CsRbLi2Mg2O4 (Cm)

CsRbLi2Mg2O4 was modelled from CsLiMgS2 (C2/m) by replacing S by O, then replacing 50% of the Cs by Rb in an ordered pattern.

Structure relaxed by r2SCAN in our DFT code. Also run on that structure: the hybrid HSE06 (our DFT code). Relaxed separately: PBEsol (our DFT code).

Computing times, on virtual CPUs of a shared Intel Xeon server
Method | k-points | One run
r2SCAN (our DFT code) | 8×8×8 | 4.2 min on 1 CPU
PBEsol (our DFT code) | 8×8×8 | 2.1 min on 1 CPU
r2SCAN+D3(BJ)-ATM (our DFT code) | 8×8×8 | 2.8 min on 1 CPU
TASK (VASP) | 8×8×8 | not given
PBE0 (our DFT code) | 4×4×4 | 2.5 min on 1 CPU
HSE06 (our DFT code) | 4×4×4 | 1.8 min on 1 CPU
One run is the wall time to compute the 10-atom cell from scratch, at fixed geometry with those k-points, plus any analysis of its bands, orbitals and charges, which differs between methods.

Property | r2SCAN | HSE06 | PBEsol
Band gap (eV) | 4.03 | 4.83 | 3.34
Formation energy (eV/atom) | −2.085 | n/a | −1.945
Volume per atom (Å³) | 14.64 | n/a | 14.44
Mean static permittivity | 10.1 | n/a | 11.3
Harmonic-mean electron mass (m_e) | 0.431 | n/a | 0.391

In r2SCAN the gap is nearly direct; the valence edge is mainly O p. TASK in the program VASP disagrees on the harmonic-mean electron mass, giving 0.540 m_e.

At 0 K, r2SCAN finds no imaginary vibration at the zone centre, though PBEsol finds almost no stiffness against one strain. Its r2SCAN energy of mixing from CsLiMgO2 and RbLiMgO2 in the C2/m structure is +4 meV/atom.

The crystal is monoclinic (Cm). Its primitive cell in POSCAR format:
CsRbLi2Mg2O4
1.0
0 -3.4406 0
-5.4493 1.7203 -0.1447
-1.4709 1.7203 -7.8486
Li Mg O Rb Cs
2 2 4 1 1
Direct
0.668 0.8783 0.4576
0.3337 0.1231 0.5443
0.9708 0.6045 0.3372
0.03 0.393 0.6671
0.8503 0.2447 0.4559
0.1528 0.754 0.5517
0.5227 0.2686 0.7769
0.4777 0.728 0.2275
0.8278 0.8011 0.8544
0.1662 0.2047 0.1276